WCoGe (P-62m)

This crystal was modelled from TiCoGe (P-62m) by replacing Ti by W.

Method
PBEsol: plane-wave DFT (VASP), gave the structure
PET-OMat-S: machine-learned potential, relaxed for itself
r2SCAN: meta-GGA DFT (GPAW), at the PBEsol geometry
LDA: plane-wave DFT (GPAW), at the PBEsol geometry

Computing times, on virtual CPUs of a shared server
Method | k-points | One run
PBEsol (VASP) | 7×7×9 | not given
LDA (GPAW) | 7×7×9 | 4.3 min on 6 CPUs
r2SCAN (GPAW) | 7×7×9 | 6 min on 8 CPUs
PET-OMat-S | n/a | under 1 s on 1 CPU
One run is the wall time to compute the 9-atom cell from scratch, at fixed geometry with those k-points, plus any analysis of its bands, orbitals and charges, which differs between methods.

The density of states is a broadened average over interpolated bands, and can be 20% or more from the value at the Fermi level itself. The spins were started parallel, and another order may lie lower.

Structure
The crystal is hexagonal (P-62m). Its primitive cell in fractional coordinates:
a, b, c = 5.993, 5.993, 3.8 Å; α, β, γ = 90°, 90°, 120°
W 0.5749 0 0.5
W 0.4251 0.4251 0.5
W 0 0.5749 0.5
Co 0.2453 0 0
Co 0.7547 0.7547 0
Co 0 0.2453 0
Ge 0.3333 0.6667 0
Ge 0.6667 0.3333 0
Ge 0 0 0.5

Properties
Formation energy (eV/atom): PBEsol gives −0.009, PET-OMat-S gives 0.053
Spin moment per atom (μB): PBEsol gives 0.23, r2SCAN gives 0.50, LDA gives 0.00
Volume per atom (Å³): PBEsol gives 13.13, PET-OMat-S gives 13.52
Bulk modulus (GPa): PET-OMat-S gives 227
Density of states at E_F (states/eV per atom): PBEsol gives 1.17, r2SCAN gives 0.51, LDA gives 1.32

It has no band gap in PBEsol, and the states at the Fermi level are mainly Co d and W d. In GPAW, PBEsol gives a spin moment per atom of 0.28 μB.

Stability
At 0 K, PET-OMat-S finds no imaginary vibration in a supercell of 72 atoms.